Relaxed structures: InI

In InI, one I atom in 12 was replaced by S or Te. All runs used one cell of 24 atoms, in which the atoms and the lattice relaxed.

S substituting for I in InI (Cmcm), 1 in 12, relaxed in rev-vdW-DF2 (VASP):
{"group": "Imm2", "cell": {"a": 9.225, "b": 14.394, "c": 12.712}, "sites": [["I", "2a", 0, 0, 0.5221], ["I", "4c", 0.2442, 0.5, 0.7297], ["I", "4d", 0, 0.1655, 0.0236], ["I", "4d", 0, 0.3243, 0.5169], ["I", "8e", 0.2488, 0.3334, 0.2331], ["In", "2a", 0, 0, 0.7842], ["In", "2b", 0, 0.5, 0.2389], ["In", "4c", 0.2329, 0.5, 0.4705], ["In", "4d", 0, 0.165, 0.2875], ["In", "4d", 0, 0.3281, 0.763], ["In", "8e", 0.2128, 0.3561, 0.9782], ["S", "2b", 0, 0.5, 0.0268]]}

S substituting for I in InI (Cmcm), 1 in 12, relaxed in LDA (CP2K):
{"group": "Imm2", "cell": {"a": 8.881, "b": 14.101, "c": 12.308}, "sites": [["I", "2b", 0, 0.5, 0.2281], ["I", "4c", 0.2464, 0, 0.0217], ["I", "4d", 0, 0.1738, 0.2338], ["I", "4d", 0, 0.333, 0.7261], ["I", "8e", 0.2497, 0.3328, 0.0182], ["In", "2a", 0, 0, 0.5058], ["In", "2b", 0, 0.5, 0.962], ["In", "4c", 0.2333, 0, 0.2832], ["In", "4d", 0, 0.1691, 0.9836], ["In", "4d", 0, 0.3334, 0.4573], ["In", "8e", 0.2136, 0.144, 0.7741], ["S", "2a", 0, 0, 0.7232]]}

Te substituting for I in InI (Cmcm), 1 in 12, relaxed in rev-vdW-DF2 (VASP):
{"group": "Imm2", "cell": {"a": 9.235, "b": 14.566, "c": 12.768}, "sites": [["I", "2b", 0, 0.5, 0.2286], ["I", "4c", 0.2467, 0.5, 0.5225], ["I", "4d", 0, 0.1675, 0.2317], ["I", "4d", 0, 0.3306, 0.7287], ["I", "8e", 0.2481, 0.3328, 0.0186], ["In", "2a", 0, 0, 0.4948], ["In", "2b", 0, 0.5, 0.9687], ["In", "4c", 0.2399, 0, 0.2785], ["In", "4d", 0, 0.164, 0.9799], ["In", "4d", 0, 0.3316, 0.4663], ["In", "8e", 0.2357, 0.1561, 0.7709], ["Te", "2a", 0, 0, 0.7349]]}

Te substituting for I in InI (Cmcm), 1 in 12, relaxed in LDA (CP2K):
{"group": "Imm2", "cell": {"a": 8.877, "b": 14.283, "c": 12.376}, "sites": [["I", "2b", 0, 0.5, 0.2277], ["I", "4c", 0.2464, 0.5, 0.5229], ["I", "4d", 0, 0.1668, 0.2314], ["I", "4d", 0, 0.3297, 0.728], ["I", "8e", 0.2479, 0.3327, 0.0192], ["In", "2a", 0, 0, 0.4908], ["In", "2b", 0, 0.5, 0.9648], ["In", "4c", 0.2398, 0, 0.2819], ["In", "4d", 0, 0.1636, 0.9776], ["In", "4d", 0, 0.3309, 0.4623], ["In", "8e", 0.2359, 0.1561, 0.7747], ["Te", "2a", 0, 0, 0.733]]}
